Relaxed structures: NaCoO2

Films of NaCoO2 with (11-20) faces were cut to different thicknesses. Each has the bulk's composition, and bare surfaces. Indices refer to the conventional cell of the ordered crystal (R-3m). The in-plane lattice was held at the bulk's, and all atoms relaxed.

NaCoO2 (R-3m), relaxed in r2SCAN+rVV10:
{"group": "R-3m", "cell": {"a": 2.874, "c": 15.406}, "sites": [["Co", "3b", 0, 0, 0.5], ["Na", "3a", 0, 0, 0], ["O", "6c", 0, 0, 0.2305]]}

The (11-20) surface of NaCoO2 (R-3m), 5.8 Å film, relaxed in r2SCAN:
16
Lattice="5.4214 0.0164 0 -1.5459 4.7455 0 0 0 17.335" pbc="T T F"
Na -0.773 2.373 6.217
O 1.324 1.206 6.555
O 2.551 3.556 6.555
Co 2.711 0.008 6.706
Na 0 0 7.901
O 3.391 1.166 7.925
Co 1.938 2.381 7.889
O 0.485 3.596 7.925
Co 2.711 0.008 9.446
O 1.258 1.223 9.41
Na -0.773 2.373 9.434
O 2.618 3.539 9.41
Co 1.938 2.381 10.629
O 3.324 1.183 10.78
O 0.551 3.579 10.78
Na 0 0 11.118

The (11-20) surface of NaCoO2 (R-3m), 5.8 Å film, relaxed in r2SCAN+rVV10:
16
Lattice="5.3968 0.013 0 -1.5418 4.733 0 0 0 17.335" pbc="T T F"
Na -0.771 2.366 6.217
O 1.313 1.203 6.558
O 2.542 3.543 6.558
Co 2.698 0.007 6.705
Na 0 0 7.907
O 3.378 1.16 7.927
Co 1.927 2.373 7.893
O 0.477 3.586 7.927
Co 2.698 0.007 9.442
O 1.248 1.219 9.408
Na -0.771 2.366 9.428
O 2.607 3.527 9.408
Co 1.927 2.373 10.63
O 3.313 1.177 10.777
O 0.542 3.569 10.777
Na 0 0 11.118

The (11-20) surface of NaCoO2 (R-3m), 7.2 Å film, relaxed in r2SCAN:
20
Lattice="5.4214 0.0164 0 -1.5459 4.7455 0 0 0 18.78" pbc="T T F"
Na -0.773 2.373 6.198
O 1.326 1.209 6.548
O 2.549 3.553 6.548
Co 2.711 0.008 6.695
Na 0 0 7.883
Co 1.938 2.381 7.921
O 3.378 1.143 7.954
O 0.498 3.619 7.954
Co 2.711 0.008 9.39
O 1.26 1.263 9.39
Na -0.773 2.373 9.39
O 2.616 3.499 9.39
O 3.378 1.143 10.826
O 0.498 3.619 10.826
Na 0 0 10.897
Co 1.938 2.381 10.859
Co 2.711 0.008 12.085
O 1.326 1.209 12.232
O 2.549 3.553 12.232
Na -0.773 2.373 12.582

The (11-20) surface of NaCoO2 (R-3m), 7.2 Å film, relaxed in r2SCAN+rVV10:
20
Lattice="5.3968 0.013 0 -1.5418 4.733 0 0 0 18.78" pbc="T T F"
Na -0.771 2.366 6.204
O 1.315 1.206 6.552
O 2.54 3.54 6.552
Co 2.698 0.007 6.696
Na 0 0 7.89
Co 1.927 2.373 7.924
O 3.366 1.139 7.957
O 0.489 3.607 7.957
Co 2.698 0.007 9.39
O 1.249 1.258 9.39
Na -0.771 2.366 9.39
O 2.606 3.488 9.39
O 3.366 1.139 10.823
O 0.489 3.607 10.823
Na 0 0 10.89
Co 1.927 2.373 10.856
Co 2.698 0.007 12.084
O 1.315 1.206 12.228
O 2.54 3.54 12.228
Na -0.771 2.366 12.576

The (11-20) surface of NaCoO2 (R-3m), 8.7 Å film, relaxed in r2SCAN:
24
Lattice="5.4214 0.0164 0 -1.5459 4.7455 0 0 0 20.225" pbc="T T F"
Na -0.773 2.373 6.2
O 1.325 1.21 6.554
O 2.551 3.552 6.554
Co 2.711 0.008 6.701
Na 0 0 7.88
O 3.384 1.147 7.948
Co 1.938 2.381 7.914
O 0.492 3.615 7.948
Co 2.711 0.008 9.42
O 1.263 1.274 9.405
Na -0.773 2.373 9.371
O 2.612 3.488 9.405
O 3.385 1.116 10.82
Co 1.938 2.381 10.805
O 0.491 3.646 10.82
Na 0 0 10.854
Co 2.711 0.008 12.311
O 1.265 1.243 12.277
Na -0.773 2.373 12.345
O 2.611 3.519 12.277
Co 1.938 2.381 13.524
O 3.324 1.179 13.671
O 0.552 3.583 13.671
Na 0 0 14.025

The (11-20) surface of NaCoO2 (R-3m), 8.7 Å film, relaxed in r2SCAN+rVV10:
24
Lattice="5.3968 0.013 0 -1.5418 4.733 0 0 0 20.225" pbc="T T F"
Na -0.771 2.366 6.207
O 1.313 1.207 6.56
O 2.542 3.539 6.56
Co 2.698 0.007 6.704
Na 0 0 7.891
Co 1.927 2.373 7.92
O 3.371 1.141 7.953
O 0.484 3.605 7.953
Co 2.698 0.007 9.42
O 1.252 1.268 9.406
Na -0.771 2.366 9.372
O 2.603 3.478 9.406
O 3.374 1.111 10.819
Co 1.927 2.373 10.805
O 0.481 3.635 10.819
Na 0 0 10.853
Co 2.698 0.007 12.305
O 1.254 1.238 12.272
Na -0.771 2.366 12.334
O 2.6 3.508 12.272
Co 1.927 2.373 13.521
O 3.313 1.173 13.665
O 0.542 3.573 13.665
Na 0 0 14.018

The (11-20) surface of NaCoO2 (R-3m), 10.1 Å film, relaxed in r2SCAN:
28
Lattice="5.4214 0.0164 0 -1.5459 4.7455 0 0 0 21.67" pbc="T T F"
Na -0.773 2.373 6.199
O 1.326 1.21 6.554
O 2.55 3.552 6.554
Co 2.711 0.008 6.703
Na 0 0 7.877
Co 1.938 2.381 7.921
O 3.382 1.144 7.955
O 0.494 3.618 7.955
Co 2.711 0.008 9.415
O 1.26 1.273 9.403
Na -0.773 2.373 9.368
O 2.616 3.489 9.403
Na 0 0 10.835
O 3.382 1.104 10.835
Co 1.938 2.381 10.835
O 0.494 3.658 10.835
Co 2.711 0.008 12.255
O 1.26 1.273 12.267
Na -0.773 2.373 12.302
O 2.616 3.489 12.267
O 3.382 1.144 13.715
Co 1.938 2.381 13.749
O 0.494 3.618 13.715
Na 0 0 13.793
Co 2.711 0.008 14.967
O 1.326 1.21 15.116
O 2.55 3.552 15.116
Na -0.773 2.373 15.471

The (11-20) surface of NaCoO2 (R-3m), 10.1 Å film, relaxed in PBEsol:
28
Lattice="5.3865 0 0 -1.5504 4.7592 0 0 0 21.67" pbc="T T F"
Na -0.775 2.38 6.16
O 1.34 1.21 6.559
O 2.496 3.549 6.559
Co 2.693 0 6.69
Na 0 0 7.868
Co 1.918 2.38 7.914
O 3.347 1.152 7.96
O 0.49 3.607 7.96
Co 2.693 0 9.4
O 1.261 1.275 9.4
Na -0.775 2.38 9.373
O 2.575 3.485 9.4
Na 0 0 10.835
O 3.337 1.094 10.835
Co 1.918 2.38 10.835
O 0.499 3.665 10.835
Co 2.693 0 12.27
O 1.261 1.275 12.27
Na -0.775 2.38 12.297
O 2.575 3.485 12.27
O 3.347 1.152 13.71
O 0.49 3.607 13.71
Na 0 0 13.802
Co 1.918 2.38 13.756
Co 2.693 0 14.98
O 1.34 1.21 15.111
O 2.496 3.549 15.111
Na -0.775 2.38 15.51

The (11-20) surface of NaCoO2 (R-3m), 10.1 Å film, relaxed in r2SCAN+rVV10:
28
Lattice="5.3968 0.013 0 -1.5418 4.733 0 0 0 21.67" pbc="T T F"
Na -0.771 2.366 6.208
O 1.314 1.207 6.562
O 2.541 3.539 6.562
Co 2.698 0.007 6.707
Na 0 0 7.89
Co 1.927 2.373 7.928
O 3.369 1.139 7.961
O 0.486 3.607 7.961
Co 2.698 0.007 9.417
O 1.249 1.267 9.406
Na -0.771 2.366 9.373
O 2.606 3.479 9.406
Na 0 0 10.835
O 3.37 1.1 10.835
Co 1.927 2.373 10.835
O 0.485 3.646 10.835
Co 2.698 0.007 12.253
O 1.249 1.267 12.264
Na -0.771 2.366 12.297
O 2.606 3.479 12.264
O 3.369 1.139 13.709
Co 1.927 2.373 13.742
O 0.486 3.607 13.709
Na 0 0 13.78
Co 2.698 0.007 14.963
O 1.314 1.207 15.108
O 2.541 3.539 15.108
Na -0.771 2.366 15.462
